Orthorhombic AlBiS from first principles

This crystal was modelled from InBiTe (Pnma) by replacing In by Al, then replacing Te by S.

Method
r2SCAN: meta-GGA DFT (VASP), gave the structure
PBEsol: plane-wave DFT (VASP), relaxed for itself
PET-OMat-S: machine-learned potential, relaxed for itself
mBEEF: meta-GGA DFT (VASP), at the r2SCAN geometry

Computing times, on virtual CPUs of a shared Intel Xeon server
Method | k-points | One run
r2SCAN (VASP) | 2×7×6 | 4.4 min on 4 CPUs
PBEsol (VASP) | 2×7×6 | 2.4 min on 2 CPUs
mBEEF (VASP) | 2×7×6 | 5.2 min on 2 CPUs
HSE06 (VASP) | 1×4×3 | 4.1 min on 8 CPUs
PET-OMat-S | n/a | under 1 s on 1 CPU
One run is the wall time to compute the 12-atom cell from scratch, at fixed geometry with those k-points, plus any analysis of its bands, orbitals and charges, which differs between methods.

The cell's proportions changed by 22% as it relaxed. The formation energy's elemental references include the S8 molecule. Optical values are for the mean permittivity over polarisations, from direct transitions, broadened by 0.1 eV or more, and lack excitons, local fields and phonons. They have a k-mesh of their own (4×10×8), which can leave them a few per cent off. Free electrons have Gaussian fillings of 0.2 eV here, and an assumed damping of 0.1 eV. In tests on known metals, the reflectance of orange or red light was typically 5 points off, but up to 30 in coloured ones such as copper and gold. In tests on known crystals, the index and extinction at 193 nm were typically 0.1 off, and at times 0.6. mBEEF is a meta-GGA that was fitted to molecules, solids and adsorption together. The density of states is a broadened average over interpolated bands, and can be 20% or more from the value at the Fermi level itself. A review of the runs doubts the reflectance at 589 nm from r2SCAN (VASP) and mBEEF (VASP), as the result may have an error that comes from the set-up or the analysis.

Structure
Orthorhombic, Pnma (No. 62), with a = 16.299 Å, b = 3.658 Å, c = 5.406 Å
Al 4c (0.1846, 1/4, 0.931)
S 4c (0.3030, 1/4, 0.170)
Bi 4c (0.0402, 1/4, 0.193)

Properties
Property | Method and value
Formation energy (eV/atom) | r2SCAN gives −0.632, PBEsol gives −0.523, PET-OMat-S gives −0.515
Volume per atom (Å³) | r2SCAN gives 26.86, PBEsol gives 25.60, PET-OMat-S gives 27.53
Reflectance at 589 nm (%) | r2SCAN gives 28.4, PBEsol gives 34.3, mBEEF gives 26.8
Refractive index at 589 nm | r2SCAN gives 2.96, PBEsol gives 3.50, mBEEF gives 2.78
Extinction coefficient at 193 nm | r2SCAN gives 1.90, PBEsol gives 2.02, mBEEF gives 1.71
Density of states within 0.4 eV of E_F (states/eV per atom) | r2SCAN gives 0.21, PBEsol gives 0.20, mBEEF gives 0.21

It has no band gap in r2SCAN, and the states at the Fermi level are mainly Bi p.

Stability
At 0 K, PET-OMat-S finds a vibration that is very soft or unstable.